Relaxed structures: CuTe2I

In CuTe2I, every I atom was replaced by Cl or Br. Each began in the structure of CuTe2I, and the atoms and the lattice relaxed within its symmetry.

CuTe2I (P21/c), relaxed in PBE+D3(BJ) (GPAW):
{"group": "P2_1/c", "cell": {"a": 8.744, "b": 4.688, "c": 12.807, "beta": 116.07}, "sites": [["Cu", "4e", 0.1995, 0.1258, 0.753], ["I", "4e", 0.0939, 0.1209, 0.3926], ["Te", "4e", 0.2782, 0.5025, 0.6412], ["Te", "4e", 0.4311, 0.7396, 0.3631]]}

CuTe2Br (P21/c), relaxed in PBE+D3(BJ) (GPAW):
{"group": "P2_1/c", "cell": {"a": 8.41, "b": 4.788, "c": 12.249, "beta": 116.9}, "sites": [["Br", "4e", 0.0928, 0.1097, 0.3878], ["Cu", "4e", 0.1875, 0.1387, 0.7503], ["Te", "4e", 0.2692, 0.5035, 0.6344], ["Te", "4e", 0.4257, 0.7241, 0.3638]]}

CuTe2Br (P21/c), held on the lattice of CuTe2I, relaxed in PBE+D3(BJ) (GPAW):
{"group": "P2_1/c", "cell": {"a": 8.744, "b": 4.688, "c": 12.807, "beta": 116.06}, "sites": [["Br", "4e", 0.0863, 0.1346, 0.3815], ["Cu", "4e", 0.1874, 0.1193, 0.7498], ["Te", "4e", 0.2784, 0.0162, 0.1387], ["Te", "4e", 0.4239, 0.7457, 0.3579]]}
